Relaxed structures: Si13C

Hydrostatic pressure was applied to Si13C. The atoms and the lattice relaxed at each pressure.

Si13C (Imm2), relaxed in PBEsol (VASP):
{"group": "Imm2", "cell": {"a": 3.724, "b": 26.286, "c": 5.261}, "sites": [["C", "2b", 0, 0.5, 0.7368], ["Si", "2a", 0, 0, 0.4285], ["Si", "4d", 0, 0.0639, 0.7447], ["Si", "4d", 0, 0.14, 0.5144], ["Si", "4d", 0, 0.2147, 0.7535], ["Si", "4d", 0, 0.2894, 0.5131], ["Si", "4d", 0, 0.3648, 0.7508], ["Si", "4d", 0, 0.4418, 0.5158]]}

Si13C (Imm2), relaxed in GAM (VASP):
{"group": "Imm2", "cell": {"a": 3.72, "b": 26.177, "c": 5.261}, "sites": [["C", "2b", 0, 0.5, 0.7336], ["Si", "2a", 0, 0, 0.4393], ["Si", "4d", 0, 0.0652, 0.7461], ["Si", "4d", 0, 0.1403, 0.5113], ["Si", "4d", 0, 0.2144, 0.7538], ["Si", "4d", 0, 0.2886, 0.5104], ["Si", "4d", 0, 0.3636, 0.7512], ["Si", "4d", 0, 0.4406, 0.5157]]}

Si13C (Imm2), at 5 GPa, relaxed in r2SCAN (VASP):
{"group": "Imm2", "cell": {"a": 3.672, "b": 25.958, "c": 5.194}, "sites": [["C", "2b", 0, 0.5, 0.2622], ["Si", "2a", 0, 0, 0.5685], ["Si", "4d", 0, 0.0643, 0.2552], ["Si", "4d", 0, 0.1402, 0.4861], ["Si", "4d", 0, 0.2147, 0.247], ["Si", "4d", 0, 0.2893, 0.4874], ["Si", "4d", 0, 0.3646, 0.2498], ["Si", "4d", 0, 0.4414, 0.4841]]}

Si13C (Imm2), at 5 GPa, relaxed in PBEsol (VASP):
{"group": "Imm2", "cell": {"a": 3.66, "b": 25.943, "c": 5.178}, "sites": [["C", "2b", 0, 0.5, 0.7401], ["Si", "2a", 0, 0, 0.425], ["Si", "4d", 0, 0.0635, 0.7435], ["Si", "4d", 0, 0.14, 0.5162], ["Si", "4d", 0, 0.215, 0.7527], ["Si", "4d", 0, 0.2899, 0.5144], ["Si", "4d", 0, 0.3654, 0.7499], ["Si", "4d", 0, 0.4421, 0.5158]]}

Si13C (Imm2), at 5 GPa, relaxed in GAM (VASP):
{"group": "Imm2", "cell": {"a": 3.657, "b": 25.831, "c": 5.183}, "sites": [["C", "2b", 0, 0.5, 0.2632], ["Si", "2a", 0, 0, 0.5633], ["Si", "4d", 0, 0.0649, 0.2547], ["Si", "4d", 0, 0.1403, 0.4878], ["Si", "4d", 0, 0.2146, 0.2469], ["Si", "4d", 0, 0.2889, 0.4887], ["Si", "4d", 0, 0.364, 0.2497], ["Si", "4d", 0, 0.4409, 0.484]]}

Si13C (Imm2), at 10 GPa, relaxed in r2SCAN (VASP):
{"group": "Imm2", "cell": {"a": 3.621, "b": 25.677, "c": 5.128}, "sites": [["C", "2b", 0, 0.5, 0.7402], ["Si", "2a", 0, 0, 0.4298], ["Si", "4d", 0, 0.0642, 0.744], ["Si", "4d", 0, 0.1403, 0.5147], ["Si", "4d", 0, 0.215, 0.7524], ["Si", "4d", 0, 0.2897, 0.5134], ["Si", "4d", 0, 0.3649, 0.7496], ["Si", "4d", 0, 0.4416, 0.5159]]}

Si13C (Imm2), at 10 GPa, relaxed in PBEsol (VASP):
{"group": "Imm2", "cell": {"a": 3.605, "b": 25.668, "c": 5.107}, "sites": [["C", "2b", 0, 0.5, 0.2573], ["Si", "2a", 0, 0, 0.5784], ["Si", "4d", 0, 0.0632, 0.258], ["Si", "4d", 0, 0.1401, 0.4818], ["Si", "4d", 0, 0.2154, 0.2482], ["Si", "4d", 0, 0.2905, 0.4841], ["Si", "4d", 0, 0.366, 0.2507], ["Si", "4d", 0, 0.4424, 0.4843]]}

Si13C (Imm2), at 10 GPa, relaxed in GAM (VASP):
{"group": "Imm2", "cell": {"a": 3.603, "b": 25.546, "c": 5.115}, "sites": [["C", "2b", 0, 0.5, 0.2603], ["Si", "2a", 0, 0, 0.5664], ["Si", "4d", 0, 0.0646, 0.2556], ["Si", "4d", 0, 0.1403, 0.4864], ["Si", "4d", 0, 0.2148, 0.2478], ["Si", "4d", 0, 0.2893, 0.4875], ["Si", "4d", 0, 0.3644, 0.2506], ["Si", "4d", 0, 0.4412, 0.4838]]}

Si13C (Imm2), at 15 GPa, relaxed in r2SCAN (VASP):
{"group": "Imm2", "cell": {"a": 3.576, "b": 25.441, "c": 5.069}, "sites": [["C", "2b", 0, 0.5, 0.7423], ["Si", "2a", 0, 0, 0.4279], ["Si", "4d", 0, 0.0641, 0.7431], ["Si", "4d", 0, 0.1405, 0.5159], ["Si", "4d", 0, 0.2153, 0.7519], ["Si", "4d", 0, 0.2901, 0.5142], ["Si", "4d", 0, 0.3653, 0.7491], ["Si", "4d", 0, 0.4419, 0.5158]]}

Si13C (Imm2), at 15 GPa, relaxed in PBEsol (VASP):
{"group": "Imm2", "cell": {"a": 3.557, "b": 25.456, "c": 5.043}, "sites": [["C", "2b", 0, 0.5, 0.7446], ["Si", "2a", 0, 0, 0.4193], ["Si", "4d", 0, 0.0631, 0.7404], ["Si", "4d", 0, 0.1405, 0.5202], ["Si", "4d", 0, 0.2161, 0.751], ["Si", "4d", 0, 0.2912, 0.5169], ["Si", "4d", 0, 0.3666, 0.7491], ["Si", "4d", 0, 0.4427, 0.5154]]}

Si13C (Imm2), at 15 GPa, relaxed in GAM (VASP):
{"group": "Imm2", "cell": {"a": 3.555, "b": 25.309, "c": 5.056}, "sites": [["C", "2b", 0, 0.5, 0.742], ["Si", "2a", 0, 0, 0.431], ["Si", "4d", 0, 0.0643, 0.7434], ["Si", "4d", 0, 0.1404, 0.515], ["Si", "4d", 0, 0.2151, 0.7514], ["Si", "4d", 0, 0.2897, 0.5137], ["Si", "4d", 0, 0.3649, 0.7487], ["Si", "4d", 0, 0.4415, 0.5163]]}

Si13C (Imm2), at 20 GPa, relaxed in r2SCAN (VASP):
{"group": "Imm2", "cell": {"a": 3.535, "b": 25.245, "c": 5.013}, "sites": [["C", "2b", 0, 0.5, 0.7442], ["Si", "2a", 0, 0, 0.4252], ["Si", "4d", 0, 0.0639, 0.7418], ["Si", "4d", 0, 0.1406, 0.5175], ["Si", "4d", 0, 0.2157, 0.7511], ["Si", "4d", 0, 0.2906, 0.5153], ["Si", "4d", 0, 0.3659, 0.7487], ["Si", "4d", 0, 0.4422, 0.5158]]}

Si13C (Imm2), at 20 GPa, relaxed in PBEsol (VASP):
{"group": "Imm2", "cell": {"a": 3.513, "b": 25.283, "c": 4.98}, "sites": [["C", "2b", 0, 0.5, 0.7461], ["Si", "2a", 0, 0, 0.4174], ["Si", "4d", 0, 0.0633, 0.7384], ["Si", "4d", 0, 0.1411, 0.5226], ["Si", "4d", 0, 0.2171, 0.7503], ["Si", "4d", 0, 0.2922, 0.5175], ["Si", "4d", 0, 0.3674, 0.7496], ["Si", "4d", 0, 0.4431, 0.5149]]}

Si13C (Imm2), at 20 GPa, relaxed in GAM (VASP):
{"group": "Imm2", "cell": {"a": 3.512, "b": 25.104, "c": 5.002}, "sites": [["C", "2b", 0, 0.5, 0.7438], ["Si", "2a", 0, 0, 0.4291], ["Si", "4d", 0, 0.0642, 0.7423], ["Si", "4d", 0, 0.1406, 0.5164], ["Si", "4d", 0, 0.2156, 0.7507], ["Si", "4d", 0, 0.2903, 0.5144], ["Si", "4d", 0, 0.3654, 0.7485], ["Si", "4d", 0, 0.4418, 0.5162]]}
